Relaxed structures: ZrTaAg

In ZrTaAg, every Zr atom was replaced by Sc or Hf. Each began in the structure of ZrTaAg, and the atoms and the lattice relaxed within its symmetry.

ZrTaAg (P4/nmm), relaxed in AM05 (Quantum ESPRESSO):
{"group": "P4/nmm", "origin": 2, "cell": {"a": 3.386, "c": 9.738}, "sites": [["Ag", "2c", 0.25, 0.25, 0.0759], ["Ta", "2c", 0.25, 0.25, 0.4236], ["Zr", "2c", 0.25, 0.25, 0.7543]]}

ZrTaAg (P4/nmm), relaxed in SCAN (VASP):
{"group": "P4/nmm", "origin": 2, "cell": {"a": 3.396, "c": 9.802}, "sites": [["Ag", "2c", 0.25, 0.25, 0.0762], ["Ta", "2c", 0.25, 0.25, 0.4254], ["Zr", "2c", 0.25, 0.25, 0.7536]]}

ZrTaAg (P4/nmm), relaxed in TM (VASP):
{"group": "P4/nmm", "origin": 2, "cell": {"a": 3.404, "c": 9.796}, "sites": [["Ag", "2c", 0.25, 0.25, 0.0748], ["Ta", "2c", 0.25, 0.25, 0.4237], ["Zr", "2c", 0.25, 0.25, 0.7544]]}

ScTaAg (P4/nmm), relaxed in PBEsol (our DFT code):
{"group": "P4/nmm", "origin": 2, "cell": {"a": 3.461, "c": 9.34}, "sites": [["Ag", "2c", 0.25, 0.25, 0.0808], ["Sc", "2c", 0.25, 0.25, 0.7585], ["Ta", "2c", 0.25, 0.25, 0.4337]]}

ScTaAg (P4/nmm), relaxed in AM05 (Quantum ESPRESSO):
{"group": "P4/nmm", "origin": 2, "cell": {"a": 3.456, "c": 9.356}, "sites": [["Ag", "2c", 0.25, 0.25, 0.0808], ["Sc", "2c", 0.25, 0.25, 0.7583], ["Ta", "2c", 0.25, 0.25, 0.4335]]}

ScTaAg (P4/nmm), relaxed in SCAN (VASP):
{"group": "P4/nmm", "origin": 2, "cell": {"a": 3.471, "c": 9.385}, "sites": [["Ag", "2c", 0.25, 0.25, 0.0818], ["Sc", "2c", 0.25, 0.25, 0.7593], ["Ta", "2c", 0.25, 0.25, 0.4362]]}

ScTaAg (P4/nmm), relaxed in TM (VASP):
{"group": "P4/nmm", "origin": 2, "cell": {"a": 3.482, "c": 9.399}, "sites": [["Ag", "2c", 0.25, 0.25, 0.0798], ["Sc", "2c", 0.25, 0.25, 0.7574], ["Ta", "2c", 0.25, 0.25, 0.4343]]}

HfTaAg (P4/nmm), relaxed in AM05 (Quantum ESPRESSO):
{"group": "P4/nmm", "origin": 2, "cell": {"a": 3.383, "c": 9.6}, "sites": [["Ag", "2c", 0.25, 0.25, 0.0775], ["Hf", "2c", 0.25, 0.25, 0.7553], ["Ta", "2c", 0.25, 0.25, 0.4228]]}

HfTaAg (P4/nmm), relaxed in SCAN (VASP):
{"group": "P4/nmm", "origin": 2, "cell": {"a": 3.379, "c": 9.622}, "sites": [["Ag", "2c", 0.25, 0.25, 0.0787], ["Hf", "2c", 0.25, 0.25, 0.7542], ["Ta", "2c", 0.25, 0.25, 0.4235]]}

HfTaAg (P4/nmm), relaxed in TM (VASP):
{"group": "P4/nmm", "origin": 2, "cell": {"a": 3.395, "c": 9.63}, "sites": [["Ag", "2c", 0.25, 0.25, 0.0768], ["Hf", "2c", 0.25, 0.25, 0.7552], ["Ta", "2c", 0.25, 0.25, 0.4225]]}
